Tetragonal Pb4Hf3ZrO12 from first principles

Pb4Hf3ZrO12 was derived from PbTiO3 (Pm-3m) by replacing Ti by Hf, then relaxing it anew from a structure of space group P4mm, then replacing 25% of the Hf by Zr in an ordered pattern.

How was it computed?
We optimised the atoms and lattice with plane-wave PBEsol in VASP, keeping the symmetry. For comparison we relaxed it with the machine-learned potential SevenNet-0.

Computing times, on virtual CPUs of a shared server
Method | k-points | One run
PBEsol (VASP) | 3×3×3 | 4 min on 1 CPU
SevenNet-0 | n/a | under 1 s on 1 CPU
One run is the wall time to compute the 20-atom cell from scratch, at fixed geometry with those k-points, plus any analysis of its bands, orbitals and charges, which differs between methods.

A machine-learned potential finds that this structure, once disturbed, distorts and gains at least 8 meV per atom. Spin-orbit coupling is left out of the properties listed below, though the crystal holds Pb.

Where are the atoms?
The crystal is tetragonal (I4mm). Its primitive cell in POSCAR format:
Pb4Hf3ZrO12
1.0
4.191 4.1029 4.1029
-4.191 -4.1029 4.1029
4.191 -4.1029 -4.1029
O Zr Hf Pb
12 1 3 4
Direct
0.4948 0.2512 0.2459
0.4948 0.7488 0.7436
0.9966 0.2501 0.7467
0.9966 0.7499 0.2465
0.2436 0.7488 0.9948
0.2467 0.2501 0.4966
0.7465 0.7499 0.4966
0.7459 0.2512 0.9948
0.7663 0 0.2663
0.7639 0.5 0.7639
0.2633 0 0.7633
0.2639 0.5 0.2639
0.5294 0 0.0294
0.5273 0.5 0.5273
0.0271 0 0.5271
0.0273 0.5 0.0273
0.0627 0 0.0606
0.0627 0.502 0.5627
0.5606 0 0.5627
0.5606 0.498 0.0606

What does the calculation predict?
Property | PBEsol | SevenNet-0
Band gap (eV) | 2.17 | n/a
Formation energy (eV/atom) | −2.630 | −2.568
Volume per atom (Å³) | 14.11 | 14.71
Harmonic-mean electron mass (m_e) | 0.313 | n/a

In PBEsol the gap is direct in this ordered cell; the valence edge is mainly O p and Pb s; the conduction edge is mainly Pb p.

What is known of its stability?
At 0 K, SevenNet-0 finds it unstable, with imaginary vibration at the zone centre (down to 66i cm⁻¹).